Crystal record: TiMoVCrC2 (P4mm)

TiMoVCrC2 was modelled from NbMoCr2C2 (P4mm; itself made from NbCrN by substitution) by replacing 50% of the Cr by V in an ordered pattern, then replacing Nb by Ti.

Method
r2SCAN: meta-GGA DFT (our DFT code), gave the structure
HSE06: hybrid DFT (our DFT code), relaxed for itself
PBEsol: plane-wave DFT (our DFT code), relaxed for itself

Computing times, on virtual CPUs of a shared AMD EPYC server
Method | k-points | One run
r2SCAN (our DFT code) | 11×11×5 | 48 s on 1 CPU
PBEsol (our DFT code) | 11×11×5 | 25 s on 1 CPU
LAK (VASP) | 11×11×5 | not given
HSE06 (our DFT code) | 9×9×4 | 53 s on 2 CPUs
HSEsol (our DFT code) | 9×9×4 | 52 s on 2 CPUs
RPA@r2SCAN (VASP) | n/a | not given
PBEsol+DMFT (w2dynamics) | 18×18×8 | not given
One run is the wall time to compute the 6-atom cell from scratch, at fixed geometry with those k-points, plus any analysis of its bands, orbitals and charges, which differs between methods. The RPA's time for a cell covers about twenty starts of its program, on the primitive cell and several k-meshes, which count as one run. DMFT's k-points and times are for primitive cells, which can have fewer atoms, and one run covers its bands and all the iterations of its loop.

The properties listed below are for a state with no moment on Cr. The formation energy's elemental references include diamond-cubic C. HSE06 tends to make a metal's bands too wide and its moments too large, so a GGA is often nearer to measurement. The density of states is a broadened average over interpolated bands, and can be 20% or more from the value at the Fermi level itself.

Structure
The crystal is tetragonal (P4mm). Its primitive cell in extended XYZ format, in Å:
6
Lattice="3.0679 0 0 0 3.0679 0 0 0 7.0977" pbc="T T T"
C 0 0 1.04
C 1.534 1.534 6.019
V 0 0 3.026
Cr 1.534 1.534 4.131
Ti 0 0 6.053
Mo 1.534 1.534 1.025

Properties
Property | r2SCAN | HSE06 | PBEsol
Formation energy (eV/atom) | −0.412 | −0.299 | −0.418
Volume per atom (Å³) | 11.13 | 10.92 | 10.91
Bulk modulus (GPa) | n/a | 276 | 266
Density of states at E_F (states/eV per atom) | 0.42 | 0.26 | 0.46
Shear modulus (GPa) | n/a | 175 | 162
Debye temperature from elasticity (K) | n/a | 751 | 724

It has no band gap in r2SCAN. It has none in HSE06 or HSEsol either. Dynamical mean-field theory (PBEsol+DMFT in w2dynamics; U = 4.5 eV and J = 0.7 eV on Cr d; U = 3.2 eV and J = 0.53 eV on Mo d; U = 3.7 eV and J = 0.57 eV on Ti d; U = 4.9 eV and J = 0.64 eV on V d) describes the paramagnet at 600 K. Such results depend on U and J. The paramagnet is a Fermi liquid. It has a mass enhancement of 1.2 and no large unscreened d moment.

Stability
At 0 K, r2SCAN finds no imaginary vibration at the zone centre. The RPA's numerical error is about 5 meV per atom in a crystal with a clear gap and 15 in one without, or at times three times that, so it doesn't resolve smaller differences. Its formation energies count from magnetic elements whose own energies can be 0.1 to 0.2 eV per atom off. In RPA@r2SCAN (VASP), at the r2SCAN geometry, this crystal's formation energy from the elements is −0.382 eV/atom.